Relaxed structures: PbTe

Films of PbTe with (110) faces were cut to different thicknesses. Each has the bulk's composition, and bare surfaces. The in-plane lattice was held at the bulk's, and all atoms relaxed.

The (110) surface of PbTe (Fm-3m), 6.9 Å film, relaxed in PBEsol (GPAW):
6
Lattice="4.5462 0 0 0 6.4294 0 0 0 17.6119" pbc="T T F"
Te 2.273 0 6.587
Pb 2.273 3.215 6.711
Pb 0 0 8.806
Te 0 3.215 8.806
Pb 2.273 3.215 10.901
Te 2.273 0 11.025

The (110) surface of PbTe (Fm-3m), 9.2 Å film, relaxed in PBEsol (GPAW):
8
Lattice="4.5462 0 0 0 6.4294 0 0 0 19.9178" pbc="T T F"
Te 2.273 0 6.419
Pb 2.273 3.215 6.857
Pb 0 0 8.437
Te 0 3.215 8.854
Te 2.273 0 11.064
Pb 2.273 3.215 11.481
Pb 0 0 13.06
Te 0 3.215 13.499

The (110) surface of PbTe (Fm-3m), 11.5 Å film, relaxed in PBEsol (GPAW):
10
Lattice="4.5462 0 0 0 6.4294 0 0 0 22.2237" pbc="T T F"
Te 2.273 0 6.586
Pb 2.273 3.215 6.771
Pb 0 0 8.712
Te 0 3.215 8.816
Te 2.273 0 11.112
Pb 2.273 3.215 11.112
Te 0 3.215 13.408
Pb 0 0 13.512
Pb 2.273 3.215 15.453
Te 2.273 0 15.638
